Trigonal NiCu3Ag2 from first principles

NiCu3Ag2 was modelled from NiCu3Al2 (P-3m1; itself made from Al by substitution) by replacing Al by Ag.

We optimised the atoms and lattice with plane-wave r2SCAN in our DFT code, keeping the symmetry. For comparison we relaxed it with the hybrid HSE06 (our DFT code), PBEsol (our DFT code) and the machine-learned potential PET-OMat-S.

Computing times, on virtual CPUs of a shared AMD EPYC server
Method | k-points | One run
r2SCAN (our DFT code) | 16×16×3 | 48 s on 1 CPU
r2SCAN (VASP) | 16×16×3 | not given
PBEsol (our DFT code) | 16×16×3 | 43 s on 1 CPU
MS2 (VASP) | 16×16×3 | not given
OFR2 (VASP) | 16×16×3 | not given
HSE06 (our DFT code) | 13×13×3 | 68 s on 6 CPUs
PET-OMat-S | n/a | under 1 s on 1 CPU
One run is the wall time to compute the 6-atom cell from scratch, at fixed geometry with those k-points, plus any analysis of its bands, orbitals and charges, which differs between methods.

The properties listed below are for a state with no moment on Ni. HSE06 tends to make a metal's bands too wide and its moments too large, so a GGA is often nearer to measurement. The density of states is a broadened average over interpolated bands, and can be 20% or more from the value at the Fermi level itself.

{"space_group": "P-3m1 (No. 164)", "abc_angstrom": [2.691, 2.691, 12.772], "angles": [90, 90, 120], "sites": [["Ag", "2d", 0.6667, 0.3333, 0.3253], ["Ni", "1a", 0, 0, 0], ["Cu", "2d", 0.3333, 0.6667, 0.1498], ["Cu", "1b", 0, 0, 0.5]]}

At 0 K, r2SCAN finds no imaginary vibration at the zone centre. In r2SCAN it is unstable against its elements.

Property | r2SCAN | HSE06 | PBEsol | PET-OMat-S
Formation energy (eV/atom) | 0.168 | 0.164 | 0.140 | 0.135
Volume per atom (Å³) | 13.35 | 13.79 | 13.09 | 13.74
Bulk modulus (GPa) | n/a | 118 | 153 | 126
Density of states at E_F (states/eV per atom) | 0.45 | 0.33 | 0.47 | n/a
Shear modulus (GPa) | n/a | n/a | 52 | 39
Debye temperature from elasticity (K) | n/a | n/a | 328 | 284
Highest phonon at Γ (cm⁻¹) | 269 | 253 | 274 | 262

It has no band gap in r2SCAN. It has none in HSE06 either.